Relaxed structures: SrMg2Rh

In SrMg2Rh, one Mg atom in 16 was replaced by Li, Ca or In. All runs used one cell of 32 atoms, in which the atoms and the lattice relaxed.

SrMg2Rh (Cmcm), relaxed in PBEsol:
{"group": "Cmcm", "cell": {"a": 4.312, "b": 10.991, "c": 7.999}, "sites": [["Mg", "8f", 0, 0.3322, 0.0618], ["Rh", "4c", 0, 0.2294, 0.75], ["Sr", "4c", 0, 0.0539, 0.25]]}

SrMg2Rh (Cmcm), relaxed in HSE06:
{"group": "Cmcm", "cell": {"a": 4.328, "b": 11.289, "c": 8.044}, "sites": [["Mg", "8f", 0, 0.3276, 0.0635], ["Rh", "4c", 0, 0.2308, 0.75], ["Sr", "4c", 0, 0.052, 0.25]]}

SrMg2Rh (Cmcm), relaxed in HSEsol:
{"group": "Cmcm", "cell": {"a": 4.294, "b": 11.109, "c": 7.988}, "sites": [["Mg", "8f", 0, 0.3289, 0.0631], ["Rh", "4c", 0, 0.2304, 0.75], ["Sr", "4c", 0, 0.0527, 0.25]]}

Li substituting for Mg in SrMg2Rh (Cmcm), 1 in 16, relaxed in r2SCAN:
32
Lattice="-8.6537 0 0 4.3269 -0.0167 8.0545 -4.3269 11.1924 -0.0228" pbc="T T T"
Mg -8.661 3.67 0.507
Mg -4.32 3.67 0.507
Li -10.817 9.228 0.529
Mg -6.49 9.268 0.493
Sr -4.334 0.561 2
Sr 0.007 0.561 2
Rh -6.49 2.992 2.002
Rh -2.163 3.003 2.006
Sr -6.49 6.188 1.998
Sr -2.163 6.191 1.989
Rh -8.626 8.591 2.03
Rh -4.355 8.591 2.03
Mg -4.327 3.67 3.508
Mg 0 3.67 3.508
Mg -6.49 9.256 3.499
Mg -2.163 9.259 3.474
Mg -6.49 1.905 4.528
Mg -2.163 1.915 4.527
Mg -8.658 7.501 4.523
Mg -4.323 7.501 4.523
Rh -4.328 2.569 6.032
Rh 0.001 2.569 6.032
Sr -6.49 5.008 6.029
Sr -2.163 5.028 6.041
Rh -6.49 8.138 5.978
Rh -2.163 8.178 6.032
Sr -8.642 10.59 6.014
Sr -4.339 10.59 6.014
Mg -2.163 1.945 7.524
Mg 2.163 1.896 7.535
Mg -4.373 7.555 7.547
Mg 0.046 7.555 7.547

Li substituting for Mg in SrMg2Rh (Cmcm), 1 in 16, relaxed in PBEsol:
32
Lattice="-8.5978 0 0 4.2989 -0.0168 8.0175 -4.2989 10.9512 -0.0233" pbc="T T T"
Mg -8.605 3.637 0.493
Mg -4.292 3.637 0.493
Li -10.747 9.068 0.511
Mg -6.448 9.115 0.478
Sr -4.309 0.569 1.992
Sr 0.01 0.569 1.992
Rh -6.448 2.94 1.996
Rh -2.149 2.946 1.997
Sr -6.448 6.075 1.987
Sr -2.149 6.077 1.982
Rh -8.572 8.415 2.016
Rh -4.325 8.415 2.016
Mg -4.299 3.635 3.505
Mg 0 3.635 3.505
Mg -6.448 9.105 3.494
Mg -2.149 9.104 3.469
Mg -6.448 1.818 4.498
Mg -2.149 1.827 4.494
Mg -8.601 7.295 4.489
Mg -4.296 7.295 4.489
Rh -4.3 2.505 6.005
Rh 0.001 2.505 6.005
Sr -6.448 4.877 5.999
Sr -2.149 4.897 6.013
Rh -6.448 7.957 5.953
Rh -2.149 7.994 6.001
Sr -8.583 10.34 5.988
Sr -4.314 10.34 5.988
Mg 2.149 1.81 7.513
Mg -2.149 1.86 7.504
Mg -4.344 7.346 7.522
Mg 0.045 7.346 7.522

Li substituting for Mg in SrMg2Rh (Cmcm), 1 in 16, relaxed in HSE06:
32
Lattice="-8.6387 0 0 4.3194 -0.0172 8.0579 -4.3194 11.2462 -0.0233" pbc="T T T"
Mg -8.646 3.681 0.508
Mg -4.313 3.681 0.508
Li -10.798 9.268 0.532
Mg -6.479 9.305 0.494
Sr -4.327 0.565 1.999
Sr 0.008 0.565 1.999
Rh -6.479 3.001 2.003
Rh -2.16 3.012 2.006
Sr -6.479 6.219 1.999
Sr -2.16 6.219 1.99
Rh -8.607 8.625 2.032
Rh -4.352 8.625 2.032
Mg -4.319 3.681 3.509
Mg 0 3.681 3.509
Mg -6.479 9.294 3.5
Mg -2.16 9.295 3.469
Mg -6.479 1.921 4.531
Mg -2.16 1.931 4.53
Mg -8.645 7.543 4.526
Mg -4.314 7.543 4.526
Rh -4.321 2.586 6.034
Rh 0.001 2.586 6.034
Sr -6.479 5.033 6.031
Sr -2.16 5.052 6.046
Rh -6.479 8.178 5.975
Rh -2.16 8.224 6.035
Sr -8.628 10.639 6.015
Sr -4.33 10.639 6.015
Mg 2.16 1.912 7.536
Mg -2.16 1.957 7.526
Mg -4.372 7.601 7.552
Mg 0.053 7.601 7.552

Li substituting for Mg in SrMg2Rh (Cmcm), 1 in 16, relaxed in HSEsol:
32
Lattice="-8.5668 0 0 4.2834 -0.0174 8.0067 -4.2834 11.0655 -0.0238" pbc="T T T"
Mg -8.574 3.637 0.501
Mg -4.276 3.637 0.501
Li -10.708 9.137 0.524
Mg -6.425 9.171 0.487
Sr -4.29 0.562 1.987
Sr 0.007 0.562 1.987
Rh -6.425 2.956 1.989
Rh -2.142 2.967 1.993
Sr -6.425 6.126 1.985
Sr -2.142 6.127 1.978
Rh -8.534 8.489 2.019
Rh -4.316 8.489 2.019
Mg -4.284 3.637 3.49
Mg 0 3.637 3.49
Mg -6.425 9.162 3.481
Mg -2.142 9.161 3.451
Mg -6.425 1.874 4.498
Mg -2.142 1.884 4.497
Mg -8.572 7.405 4.494
Mg -4.278 7.405 4.494
Rh -6.425 8.043 5.936
Rh -4.285 2.541 5.996
Rh 0.002 2.541 5.996
Sr -6.425 4.943 5.992
Sr -2.142 4.963 6.008
Rh -2.142 8.087 5.996
Sr -8.557 10.461 5.976
Sr -4.294 10.461 5.976
Mg -2.142 1.911 7.481
Mg 2.142 1.865 7.492
Mg -4.336 7.464 7.507
Mg 0.053 7.464 7.507

Ca substituting for Mg in SrMg2Rh (Cmcm), 1 in 16, relaxed in r2SCAN:
32
Lattice="-8.6999 0 0 4.35 0.0039 8.1048 -4.35 11.2662 0.0054" pbc="T T T"
Mg -8.687 3.691 0.518
Mg -4.363 3.691 0.518
Mg -6.525 9.342 0.507
Ca -10.875 9.488 0.48
Rh -6.525 3.013 2.027
Rh -2.175 3.057 2.033
Sr -6.525 6.219 2.044
Sr -2.175 6.195 2.019
Sr -4.284 0.638 2.084
Sr -0.066 0.638 2.084
Rh -8.657 8.651 2.062
Rh -4.393 8.651 2.062
Mg -4.358 3.721 3.547
Mg 0.008 3.721 3.547
Mg -6.525 9.317 3.558
Mg -2.175 9.278 3.58
Mg -6.525 1.976 4.561
Mg -2.175 1.975 4.595
Mg -8.709 7.538 4.577
Mg -4.34 7.538 4.577
Rh -6.525 8.168 6.043
Sr -8.759 10.695 5.985
Sr -4.291 10.695 5.985
Rh -4.357 2.6 6.078
Rh 0.007 2.6 6.078
Sr -6.525 5.047 6.094
Sr -2.175 5.035 6.076
Rh -2.175 8.225 6.09
Mg -2.175 1.914 7.594
Mg 2.175 1.953 7.589
Mg -4.309 7.524 7.585
Mg -0.041 7.524 7.585

Ca substituting for Mg in SrMg2Rh (Cmcm), 1 in 16, relaxed in PBEsol:
32
Lattice="-8.6407 0 0 4.3203 0.002 8.0654 -4.3203 11.0358 0.0027" pbc="T T T"
Mg -8.631 3.659 0.504
Mg -4.33 3.659 0.504
Mg -6.481 9.189 0.491
Ca -10.801 9.312 0.471
Rh -6.481 2.96 2.015
Rh -2.16 2.998 2.024
Sr -6.481 6.11 2.032
Sr -2.16 6.086 2.014
Rh -8.602 8.478 2.044
Rh -4.359 8.478 2.044
Sr -4.26 0.639 2.071
Sr -0.06 0.639 2.071
Mg -4.329 3.685 3.541
Mg 0.009 3.685 3.541
Mg -6.481 9.171 3.548
Mg -2.16 9.132 3.563
Mg -6.481 1.89 4.527
Mg -8.65 7.342 4.54
Mg -4.311 7.342 4.54
Mg -2.16 1.89 4.559
Rh -4.327 2.541 6.049
Rh 0.007 2.541 6.049
Sr -2.16 4.915 6.044
Rh -6.481 8.005 6.015
Sr -8.695 10.452 5.959
Sr -4.266 10.452 5.959
Sr -6.481 4.923 6.064
Rh -2.16 8.049 6.055
Mg -2.16 1.853 7.565
Mg 2.16 1.866 7.564
Mg -4.285 7.333 7.559
Mg -0.035 7.333 7.559

Ca substituting for Mg in SrMg2Rh (Cmcm), 1 in 16, relaxed in HSE06:
32
Lattice="-8.6901 0 0 4.345 0.0017 8.1091 -4.345 11.3266 0.0023" pbc="T T T"
Mg -8.676 3.704 0.519
Mg -4.359 3.704 0.519
Mg -6.518 9.382 0.508
Ca -10.863 9.53 0.48
Rh -6.518 3.027 2.028
Rh -2.173 3.067 2.033
Sr -2.173 6.224 2.019
Sr -6.518 6.251 2.045
Sr -4.278 0.646 2.083
Sr -0.068 0.646 2.083
Rh -8.642 8.69 2.063
Rh -4.393 8.69 2.063
Mg -4.352 3.733 3.547
Mg 0.007 3.733 3.547
Mg -2.173 9.317 3.578
Mg -6.518 9.362 3.558
Mg -6.518 1.995 4.563
Mg -2.173 1.993 4.598
Mg -8.7 7.584 4.579
Mg -4.335 7.584 4.579
Rh -6.518 8.212 6.038
Sr -8.753 10.751 5.981
Sr -4.283 10.751 5.981
Rh -4.353 2.617 6.08
Rh 0.008 2.617 6.08
Sr -6.518 5.071 6.098
Sr -2.173 5.059 6.081
Rh -2.173 8.276 6.091
Mg -2.173 1.926 7.597
Mg 2.173 1.97 7.59
Mg -4.305 7.57 7.585
Mg -0.04 7.57 7.585

Ca substituting for Mg in SrMg2Rh (Cmcm), 1 in 16, relaxed in HSEsol:
32
Lattice="-8.6167 0 0 4.3084 0.0018 8.0528 -4.3084 11.1482 0.0024" pbc="T T T"
Mg -8.603 3.661 0.512
Mg -4.322 3.661 0.512
Mg -6.463 9.25 0.5
Ca -10.771 9.384 0.476
Rh -6.463 2.98 2.013
Rh -2.154 3.023 2.019
Sr -2.154 6.132 2.006
Sr -6.463 6.161 2.032
Rh -8.572 8.557 2.044
Rh -4.353 8.557 2.044
Sr -4.244 0.64 2.069
Sr -0.065 0.64 2.069
Mg -4.317 3.689 3.527
Mg 0.008 3.689 3.527
Mg -6.463 9.23 3.536
Mg -2.154 9.187 3.554
Mg -6.463 1.946 4.528
Mg -8.627 7.451 4.543
Mg -4.298 7.451 4.543
Mg -2.154 1.947 4.563
Sr -8.675 10.573 5.943
Sr -4.25 10.573 5.943
Rh -4.316 2.572 6.039
Rh 0.008 2.572 6.039
Sr -2.154 4.974 6.036
Rh -6.463 8.083 6.002
Rh -2.154 8.143 6.047
Sr -6.463 4.985 6.057
Mg -2.154 1.892 7.545
Mg 2.154 1.923 7.541
Mg -4.268 7.437 7.536
Mg -0.04 7.437 7.536

In substituting for Mg in SrMg2Rh (Cmcm), 1 in 16, relaxed in r2SCAN:
32
Lattice="-8.6739 0 0 4.337 0.0086 8.0267 -4.337 11.2354 0.0117" pbc="T T T"
Mg -8.673 3.689 0.509
Mg -4.338 3.689 0.509
Mg -6.505 9.297 0.527
In -10.842 9.43 0.483
Sr -4.351 0.582 1.995
Sr 0.014 0.582 1.995
Rh -2.168 3.038 2.004
Rh -6.505 3.051 2.014
Sr -6.505 6.195 2.018
Sr -2.168 6.217 2.001
Rh -8.674 8.651 2.013
Rh -4.337 8.651 2.013
Mg -4.329 3.683 3.506
Mg -0.008 3.683 3.506
Mg -6.505 9.306 3.526
Mg -2.168 9.318 3.52
Mg -6.505 1.924 4.523
Mg -2.168 1.92 4.519
Mg -8.678 7.549 4.529
Mg -4.333 7.549 4.529
Rh -4.333 2.588 6.024
Rh -0.004 2.588 6.024
Sr -6.505 5.027 6.018
Sr -2.168 5.03 6.032
Rh -6.505 8.174 6.027
Rh -2.168 8.209 6.033
Sr -8.669 10.66 6.052
Sr -4.341 10.66 6.052
Mg -2.168 1.918 7.53
Mg 2.168 1.938 7.522
Mg -4.342 7.553 7.53
Mg 0.005 7.553 7.53

In substituting for Mg in SrMg2Rh (Cmcm), 1 in 16, relaxed in PBEsol:
32
Lattice="-8.6227 0 0 4.3113 0.0094 7.9889 -4.3113 10.9901 0.0129" pbc="T T T"
Mg -8.622 3.652 0.496
Mg -4.312 3.652 0.496
Mg -6.467 9.141 0.51
In -10.778 9.255 0.473
Sr -4.325 0.592 1.987
Sr 0.014 0.592 1.987
Rh -6.467 2.994 2.005
Rh -2.156 2.979 1.997
Sr -6.467 6.083 2.006
Sr -2.156 6.102 1.993
Rh -8.625 8.474 2.002
Rh -4.309 8.474 2.002
Mg -4.304 3.648 3.503
Mg -0.007 3.648 3.503
Mg -6.467 9.15 3.519
Mg -2.156 9.161 3.518
Mg -6.467 1.84 4.491
Mg -2.156 1.835 4.487
Mg -8.626 7.342 4.496
Mg -4.308 7.342 4.496
Rh -4.308 2.524 5.996
Rh -0.004 2.524 5.996
Sr -6.467 4.898 5.992
Sr -2.156 4.898 6.005
Rh -6.467 7.996 6
Rh -2.156 8.019 6.005
Sr -8.618 10.405 6.026
Sr -4.316 10.405 6.026
Mg -2.156 1.826 7.508
Mg 2.156 1.852 7.499
Mg -4.315 7.343 7.506
Mg 0.004 7.343 7.506

In substituting for Mg in SrMg2Rh (Cmcm), 1 in 16, relaxed in HSE06:
32
Lattice="-8.6568 0 0 4.3284 0.0101 8.0321 -4.3284 11.2883 0.0136" pbc="T T T"
Mg -8.653 3.699 0.511
Mg -4.332 3.699 0.511
Mg -6.493 9.337 0.526
In -10.821 9.467 0.487
Sr -4.342 0.587 1.998
Sr 0.013 0.587 1.998
Rh -6.493 3.062 2.017
Rh -2.164 3.051 2.006
Sr -6.493 6.227 2.02
Sr -2.164 6.249 2.004
Rh -8.648 8.684 2.018
Rh -4.337 8.684 2.018
Mg -4.321 3.696 3.509
Mg -0.008 3.696 3.509
Mg -6.493 9.346 3.531
Mg -2.164 9.356 3.517
Mg -6.493 1.942 4.528
Mg -2.164 1.937 4.524
Mg -8.663 7.59 4.535
Mg -4.323 7.59 4.535
Rh -4.324 2.608 6.029
Rh -0.005 2.608 6.029
Sr -6.493 5.053 6.024
Sr -2.164 5.051 6.039
Rh -6.493 8.217 6.028
Rh -2.164 8.253 6.035
Sr -8.653 10.712 6.057
Sr -4.332 10.712 6.057
Mg -2.164 1.921 7.537
Mg 2.164 1.959 7.527
Mg -4.334 7.599 7.535
Mg 0.006 7.599 7.535

In substituting for Mg in SrMg2Rh (Cmcm), 1 in 16, relaxed in HSEsol:
32
Lattice="-8.5886 0 0 4.2943 0.0108 7.9758 -4.2943 11.1051 0.0148" pbc="T T T"
Mg -8.585 3.654 0.504
Mg -4.298 3.654 0.504
Mg -6.441 9.201 0.52
In -10.736 9.324 0.481
Sr -4.31 0.582 1.983
Sr 0.015 0.582 1.983
Rh -6.441 3.02 2.003
Rh -2.147 3.005 1.993
Sr -6.441 6.134 2.006
Sr -2.147 6.156 1.989
Rh -8.582 8.55 2.002
Rh -4.301 8.55 2.002
Mg -4.286 3.651 3.487
Mg -0.008 3.651 3.487
Mg -6.441 9.211 3.51
Mg -2.147 9.222 3.497
Mg -6.441 1.896 4.493
Mg -2.147 1.889 4.488
Mg -8.594 7.454 4.5
Mg -4.289 7.454 4.5
Rh -4.289 2.563 5.986
Rh -0.005 2.563 5.986
Sr -6.441 4.965 5.982
Sr -2.147 4.961 5.998
Rh -6.441 8.081 5.989
Rh -2.147 8.114 5.993
Sr -8.584 10.531 6.02
Sr -4.299 10.531 6.02
Mg -2.147 1.871 7.489
Mg 2.147 1.912 7.478
Mg -4.301 7.462 7.487
Mg 0.006 7.462 7.487
